Crystal record: VRuNiAu (Pmmm)

This crystal was derived from VRuPt2 (P4/mmm) by replacing 50% of the Pt by Au in an ordered pattern, then replacing Pt by Ni.

Method
Our DFT code relaxed the cell in r2SCAN, with our DFT code's soft PAW datasets, plane waves to 500 eV, Gaussian smearing of 0.1 eV. That geometry also served for LDA (VASP). A copy was also relaxed with PBEsol (our DFT code) and the machine-learned potential PET-OMat-S.

Computing times, on virtual CPUs of a shared Intel Xeon server
Method | k-points | One run
r2SCAN (our DFT code) | 9×9×9 | 2.7 min on 1 CPU
PBEsol (our DFT code) | 9×9×9 | 2 min on 1 CPU
LDA (VASP) | 9×9×9 | not given
r2SCAN (our DFT code, second run) | 9×9×9 | 2.8 min on 1 CPU
RPA@PBEsol (VASP) | n/a | not given
PET-OMat-S | n/a | under 1 s on 1 CPU
PBEsol+DMFT (w2dynamics) | 14×12×12 | not given
One run is the wall time to compute the 4-atom cell from scratch, at fixed geometry with those k-points, plus any analysis of its bands, orbitals and charges, which differs between methods. The RPA's time for a cell covers about twenty starts of its program, on the primitive cell and several k-meshes, which count as one run. DMFT's k-points and times are for primitive cells, which can have fewer atoms, and one run covers its bands and all the iterations of its loop.

r2SCAN tends to overstate a metal's moments. The density of states is a broadened average over interpolated bands, and can be 20% or more from the value at the Fermi level itself. The spins were started parallel, and another order may lie lower.

Structure
data_VRuNiAu
_symmetry_space_group_name_H-M 'Pmmm'
_symmetry_Int_Tables_number 47
_cell_length_a 3.635
_cell_length_b 3.685
_cell_length_c 4.064
_cell_angle_alpha 90
_cell_angle_beta 90
_cell_angle_gamma 90
loop_
_atom_site_label
_atom_site_fract_x
_atom_site_fract_y
_atom_site_fract_z
V1 0 0 0
Ru1 0.5 0.5 0
Au1 0.5 0 0.5
Ni1 0 0.5 0.5

Properties
Property | Method and value
Formation energy (eV/atom) | PBEsol gives −0.060, PET-OMat-S gives −0.038
Spin moment per atom (μB) | PBEsol gives 0.06, LDA gives 0.04
Volume per atom (Å³) | PBEsol gives 13.24, PET-OMat-S gives 13.71
Bulk modulus (GPa) | PBEsol gives 246, PET-OMat-S gives 204
Density of states at E_F (states/eV per atom) | PBEsol gives 0.83, LDA gives 0.93
Shear modulus (GPa) | PBEsol gives 117, PET-OMat-S gives 102
Debye temperature from elasticity (K) | PBEsol gives 424, PET-OMat-S gives 398

Dynamical mean-field theory (PBEsol+DMFT in w2dynamics; U = 8.5 eV and J = 0.93 eV on Ni d; U = 4.7 eV and J = 0.62 eV on Ru d; U = 4.9 eV and J = 0.64 eV on V d) describes the paramagnet at 600 K. Such results depend on U and J. The paramagnet is a Fermi liquid. It has a mass enhancement of 1.5 and no large unscreened d moment.

Stability
At 0 K, r2SCAN finds no imaginary vibration at the zone centre, though PBEsol finds it unstable, with imaginary vibration at the zone centre (down to 66i cm⁻¹). The RPA's numerical error is about 5 meV per atom in a crystal with a clear gap and 15 in one without (40 in a magnetic metal), or at times three times that, so it doesn't resolve smaller differences. Its formation energies count from magnetic elements whose own energies can be 0.1 to 0.2 eV per atom off. In RPA@PBEsol (VASP), at the r2SCAN geometry and so with some strain energy, this crystal's formation energy from the elements is −0.061 eV/atom.